Relaxed structures: ZnS

The amount of Fe in ZnS was varied, by putting it in place of one Zn atom in cells of 36, 16 and 8 atoms. In each cell the atoms and the lattice relaxed.

Fe substituting for Zn in ZnS (P63mc), 5.56% Fe, spin-polarized, relaxed in PBE (VASP):
{"group": "R3m", "cell": {"a": 11.532, "c": 18.911}, "sites": [["Fe", "3a", 0, 0, 0.8885], ["S", "3a", 0, 0, 0.0122], ["S", "3a", 0, 0, 0.3471], ["S", "3a", 0, 0, 0.6806], ["S", "9b", 0.22, 0.11, 0.8476], ["S", "9b", 0.2222, 0.1111, 0.5138], ["S", "9b", 0.2222, 0.1111, 0.1804], ["S", "18c", 0.0001, 0.3333, 0.6805], ["Zn", "3a", 0, 0, 0.2223], ["Zn", "3a", 0, 0, 0.5558], ["Zn", "9b", 0.2216, 0.1108, 0.0556], ["Zn", "9b", 0.2222, 0.4443, 0.3893], ["Zn", "9b", 0.2222, 0.4444, 0.0556], ["Zn", "18c", 0.0003, 0.3334, 0.5556]]}

Fe substituting for Zn in ZnS (P63mc), 12.5% Fe, spin-polarized, relaxed in PBE (VASP):
16
Lattice="-3.8405 -0.0027 -6.3016 3.8405 -0.0027 -6.3016 -3.8405 -6.6533 -0.0028" pbc="T T T"
S -3.84 -4.44 -10.271
S -1.92 -1.114 -10.24
Zn -1.925 -5.548 -9.451
Zn 0 -2.223 -9.448
S -5.777 -5.536 -7.087
S -1.904 -5.536 -7.087
S -3.84 -2.22 -7.092
S 0 -2.241 -7.082
Zn -3.84 -4.438 -6.3
Fe 0 -4.44 -6.31
Zn -1.918 -1.109 -6.301
Zn 1.918 -1.109 -6.301
S -3.84 -4.439 -3.941
S -1.92 -1.111 -3.938
Zn -1.915 -5.546 -3.15
Zn 0 -2.224 -3.149

Fe substituting for Zn in ZnS (P63mc), 25% Fe, spin-polarized, relaxed in PBE (VASP):
8
Lattice="3.8225 0 0 -1.9112 3.3104 0 0 0 12.6343" pbc="T T T"
Fe 0 2.207 0.004
S 0 2.207 2.331
Zn 1.911 1.103 3.16
S 1.911 1.103 5.521
Zn 0 2.207 6.327
S 0 2.207 8.687
Zn 1.911 1.103 9.494
S 1.911 1.103 11.855
